Relaxed structures: MgCdTe2

The Mg and Cd atoms of MgCdTe2 were arranged in different patterns on the sites that they share. All patterns used one cell of 16 atoms with 8 of these sites, and the atoms and the lattice relaxed.

MgCdTe2 (Pmc21), relaxed in HSE06 (VASP):
{"group": "Pmc2_1", "cell": {"a": 4.609, "b": 7.957, "c": 7.529}, "sites": [["Cd", "2b", 0.5, 0.3323, 0.4986], ["Mg", "2a", 0, 0.1668, 0.0001], ["Te", "2a", 0, 0.1628, 0.6282], ["Te", "2b", 0.5, 0.3297, 0.1205]]}

MgCdTe2 (Pmc21), relaxed in PBEsol (VASP):
{"group": "Pmc2_1", "cell": {"a": 4.578, "b": 7.901, "c": 7.479}, "sites": [["Cd", "2b", 0.5, 0.3327, 0.4986], ["Mg", "2a", 0, 0.1674, 0.9999], ["Te", "2a", 0, 0.1644, 0.6267], ["Te", "2b", 0.5, 0.3312, 0.1221]]}

MgCdTe2 (P1), Cm order with 58% unlike pairs, relaxed in HSE06 (VASP):
16
Lattice="-4.6073 0.0089 -7.5361 4.591 -0.018 -7.5261 4.5946 -7.9867 0.0002" pbc="T T T"
Te 4.612 -6.642 -12.271
Te 2.315 -2.649 -12.271
Cd 2.291 -5.32 -11.305
Cd -0.007 -1.326 -11.305
Te 2.265 -5.336 -8.464
Te 6.912 -5.322 -8.476
Te -0.033 -1.342 -8.464
Te 4.615 -1.328 -8.477
Mg -0.025 -6.651 -7.547
Cd 4.591 -6.654 -7.516
Mg -2.322 -2.658 -7.547
Cd 2.294 -2.661 -7.516
Te 4.562 -6.671 -4.671
Te 2.265 -2.678 -4.671
Mg 2.29 -5.321 -3.757
Mg -0.007 -1.327 -3.757

MgCdTe2 (P1), Cm order with 58% unlike pairs, relaxed in PBEsol (VASP):
16
Lattice="-4.5761 0.0084 -7.4866 4.5563 -0.0197 -7.4745 4.5628 -7.9345 0.0001" pbc="T T T"
Te 4.564 -6.608 -12.174
Te 2.283 -2.641 -12.174
Cd 2.272 -5.287 -11.22
Cd -0.01 -1.32 -11.22
Te 2.254 -5.297 -8.406
Te 6.854 -5.292 -8.421
Te -0.027 -1.329 -8.406
Te 4.572 -1.325 -8.421
Mg -0.03 -6.611 -7.49
Cd 4.559 -6.611 -7.472
Mg -2.311 -2.644 -7.491
Cd 2.278 -2.644 -7.472
Te 4.543 -6.621 -4.655
Te 2.262 -2.654 -4.655
Mg 2.276 -5.285 -3.74
Mg -0.005 -1.318 -3.74

MgCdTe2 (started in P1), Cm order with 58% unlike pairs, relaxed in r2SCAN (VASP):
{"group": "Cm", "cell": {"a": 17.019, "b": 4.605, "c": 7.955, "beta": 117.71}, "sites": [["Cd", "2a", 0.2482, 0, 0.4147], ["Cd", "2a", 0.4994, 0.5, 0.8326], ["Mg", "2a", 0.2494, 0.5, 0.919], ["Mg", "2a", 0.4984, 0, 0.3325], ["Te", "2a", 0.0594, 0, 0.2309], ["Te", "2a", 0.0636, 0.5, 0.7266], ["Te", "2a", 0.3109, 0.5, 0.6485], ["Te", "2a", 0.3122, 0, 0.1422]]}

MgCdTe2 (Cm), Cm order with 54% unlike pairs, relaxed in HSE06 (VASP):
{"group": "Cm", "cell": {"a": 15.056, "b": 9.207, "c": 10.959, "beta": 133.35}, "sites": [["Cd", "2a", 0.3333, 0, 0.6666], ["Cd", "2a", 0.4164, 0.5, 0.3335], ["Cd", "4b", 0.0819, 0.2495, 0.1647], ["Mg", "2a", 0.3324, 0.5, 0.6673], ["Mg", "2a", 0.4186, 0, 0.3343], ["Mg", "4b", 0.1664, 0.251, 0.8319], ["Te", "2a", 0.1457, 0.5, 0.6667], ["Te", "2a", 0.1466, 0, 0.6705], ["Te", "2a", 0.2291, 0.5, 0.3368], ["Te", "2a", 0.2315, 0, 0.3326], ["Te", "4b", 0.3925, 0.2475, 0.1638], ["Te", "4b", 0.4793, 0.2532, 0.83]]}

MgCdTe2 (Cm), Cm order with 54% unlike pairs, relaxed in PBEsol (VASP):
{"group": "Cm", "cell": {"a": 14.953, "b": 9.143, "c": 10.885, "beta": 133.34}, "sites": [["Cd", "2a", 0.3325, 0, 0.6663], ["Cd", "2a", 0.4164, 0.5, 0.333], ["Cd", "4b", 0.0821, 0.2497, 0.1651], ["Mg", "2a", 0.3329, 0.5, 0.6671], ["Mg", "2a", 0.4182, 0, 0.3343], ["Mg", "4b", 0.1666, 0.2514, 0.8321], ["Te", "2a", 0.1458, 0, 0.669], ["Te", "2a", 0.1458, 0.5, 0.6662], ["Te", "2a", 0.2289, 0.5, 0.335], ["Te", "2a", 0.2304, 0, 0.3327], ["Te", "4b", 0.3936, 0.2484, 0.1647], ["Te", "4b", 0.4792, 0.2517, 0.8309]]}

MgCdTe2 (Cm), Cm order with 54% unlike pairs, relaxed in r2SCAN (VASP):
{"group": "Cm", "cell": {"a": 15.06, "b": 9.201, "c": 10.959, "beta": 133.36}, "sites": [["Cd", "2a", 0.3331, 0, 0.6667], ["Cd", "2a", 0.4165, 0.5, 0.3333], ["Cd", "4b", 0.0818, 0.2496, 0.1648], ["Mg", "2a", 0.3324, 0.5, 0.6674], ["Mg", "2a", 0.4186, 0, 0.3346], ["Mg", "4b", 0.1663, 0.2513, 0.8317], ["Te", "2a", 0.1458, 0.5, 0.6666], ["Te", "2a", 0.1466, 0, 0.6706], ["Te", "2a", 0.2294, 0.5, 0.3369], ["Te", "2a", 0.2316, 0, 0.3328], ["Te", "4b", 0.3924, 0.2473, 0.1637], ["Te", "4b", 0.4794, 0.2532, 0.83]]}

MgCdTe2 (Pmn21), relaxed in HSE06 (VASP):
{"group": "Pmn2_1", "cell": {"a": 4.608, "b": 7.956, "c": 7.532}, "sites": [["Cd", "2a", 0, 0.4144, 0.0002], ["Mg", "2a", 0, 0.0813, 0.4996], ["Te", "2a", 0, 0.0778, 0.1274], ["Te", "2a", 0, 0.4126, 0.6224]]}

MgCdTe2 (Pmn21), relaxed in PBEsol (VASP):
{"group": "Pmn2_1", "cell": {"a": 4.577, "b": 7.9, "c": 7.482}, "sites": [["Cd", "2a", 0, 0.5848, 0.5001], ["Mg", "2a", 0, 0.9182, 0.9995], ["Te", "2a", 0, 0.5856, 0.1236], ["Te", "2a", 0, 0.9204, 0.6264]]}
